Computed properties of LaZnAuAg (R3m)

LaZnAuAg was modelled from LaPdAuAg (R3m) by replacing Pd by Zn.

Our DFT code relaxed the cell in r2SCAN, with our DFT code's soft PAW datasets, plane waves to 500 eV, Gaussian smearing of 0.1 eV. A copy was also relaxed with the hybrid HSE06 (our DFT code).

Computing times, on virtual CPUs of a shared AMD EPYC server
Method | k-points | One run
r2SCAN (our DFT code) | 10×10×10 | 65 s on 1 CPU
r2SCAN+SOC (our DFT code) | 10×10×10 | 2.2 min on 1 CPU
mBEEF (VASP) | 10×10×10 | not given
HSE06 (our DFT code) | 8×8×8 | 61 s on 4 CPUs
HSE03 (our DFT code) | 8×8×8 | 60 s on 4 CPUs
One run is the wall time to compute the 4-atom cell from scratch, at fixed geometry with those k-points, plus any analysis of its bands, orbitals and charges, which differs between methods.

The plasma energy is the unscreened one, from the bands' slopes on the Fermi surface, which was sampled on a fine grid of its own, and not on the k-mesh. It is not the plasmon's energy, which is shifted by transitions between bands. Among metals that have been measured, Drude fits to optical data mostly come within 10% of such values for simple and noble metals. They are up to about 40% lower for transition metals and their compounds, and lower still for strongly correlated ones. The mean over directions is a root mean square, and can be far from the value in any one direction: here the values in the basal plane and along c differ by a factor of up to 1.8. Spin-orbit coupling can matter with Au: in tests on metals with 5d elements, it lowered the plasma energy by 5% typically and 17% at most. The resistivity is only the part that phonons cause in a perfect, ordered crystal, by the Boltzmann equation with harmonic phonons and no thermal expansion. In tests, half of 74 compounds measured 1.1 to 2 times r2SCAN's value, or 1.2 to 2.1 times PBEsol's, in part from their defects. A quarter measured more, carbides often several times as much, and a few about a third less than was computed. Spin-orbit coupling is left out, and can matter with Au: in tests with Ta, W, Re, Ir and Pt, leaving it out put the resistivity 4 to 36% low. With a mean free path under about 3 nm a real metal's resistivity begins to saturate. That is left out, and may be why PBEsol puts titanium's and vanadium's about 25% high. Vanadium's is 60% high in r2SCAN, which makes its coupling too strong. The mean over directions is the inverse of the mean conductivity, and is near a polycrystal's value. HSE06 tends to make a metal's bands too wide and its moments too large, so a GGA is often nearer to measurement.

The crystal is trigonal (R3m). Its primitive cell in POSCAR format:
LaZnAuAg
1.0
2.3137 1.3358 4.8289
-2.3137 1.3358 4.8289
0 -2.6716 4.8289
Zn Ag La Au
1 1 1 1
Direct
0.7913 0.7913 0.7913
0.4801 0.4801 0.4801
0.0033 0.0033 0.0033
0.2196 0.2196 0.2196

At 0 K, r2SCAN finds no imaginary vibration in a supercell of 256 atoms.

Method | Formation energy (eV/atom) | Volume per atom (Å³) | Resistivity from phonons at 300 K (mean over directions), in μΩ cm | Drude plasma energy (mean over directions), in eV
r2SCAN | −0.445 | 22.39 | 49.8 | 4.88
HSE06 | −0.432 | 22.63 | n/a | n/a

It has no band gap in r2SCAN. It has none in HSE06 or HSE03 either.